Crystal record: Ca2Ag2Ni7Au (Pm)

Ca2Ag2Ni7Au was modelled from CaAgCu4 (F-43m) by replacing 87.5% of the Cu by Ni in an ordered pattern, then replacing Cu by Au.

We optimised the atoms and lattice with plane-wave r2SCAN in our DFT code, keeping the symmetry. For comparison we relaxed it with the hybrid HSE06 (our DFT code) and PBEsol (our DFT code).

Computing times, on virtual CPUs of a shared AMD EPYC server
Method | k-points | One run
r2SCAN (our DFT code) | 7×7×5 | 3.8 min on 1 CPU
r2SCAN (VASP) | 7×7×5 | not given
PBEsol (our DFT code) | 7×7×5 | 2.1 min on 1 CPU
MS-PBEl (VASP) | 7×7×5 | not given
r2SCAN+rVV10 (our DFT code) | 7×7×5 | 80 s on 2 CPUs
HSE06 (our DFT code) | 7×7×5 | 2.7 min on 12 CPUs
One run is the wall time to compute the 12-atom cell from scratch, at fixed geometry with those k-points, plus any analysis of its bands, orbitals and charges, which differs between methods.

The properties listed below are for a state with no moment on Ni. HSE06 tends to make a metal's bands too wide and its moments too large, so a GGA is often nearer to measurement. The density of states is a broadened average over interpolated bands, and can be 20% or more from the value at the Fermi level itself.

{"space_group": "Pm (No. 6)", "abc_angstrom": [5.04, 4.929, 7.018], "angles": [90, 91.03, 90], "sites": [["Ca", "1a", 0.0031, 0, 0.9964], ["Ca", "1b", 0.4922, 0.5, 0.5044], ["Ni", "2c", 0.9833, 0.2468, 0.3854], ["Ni", "2c", 0.5144, 0.2468, 0.8677], ["Ni", "1a", 0.2461, 0, 0.6258], ["Ni", "1b", 0.7497, 0.5, 0.125], ["Ni", "1a", 0.7484, 0, 0.625], ["Au", "1b", 0.251, 0.5, 0.1249], ["Ag", "1a", 0.5223, 0, 0.2534], ["Ag", "1b", 0.9918, 0.5, 0.739]]}

At 0 K, the machine-learned potential MACE-MPA-0 finds no imaginary vibration in a supercell of 48 atoms.

Formation energy (eV/atom): r2SCAN gives −0.060, HSE06 gives 0.014, PBEsol gives −0.103
Volume per atom (Å³): r2SCAN gives 14.53, HSE06 gives 14.74, PBEsol gives 14.24
Density of states within 0.4 eV of E_F (states/eV per atom): r2SCAN gives 0.98, HSE06 gives 0.65, PBEsol gives 1.05

It has no band gap in r2SCAN, and the states at the Fermi level are mainly Ni d. It has none in HSE06 either.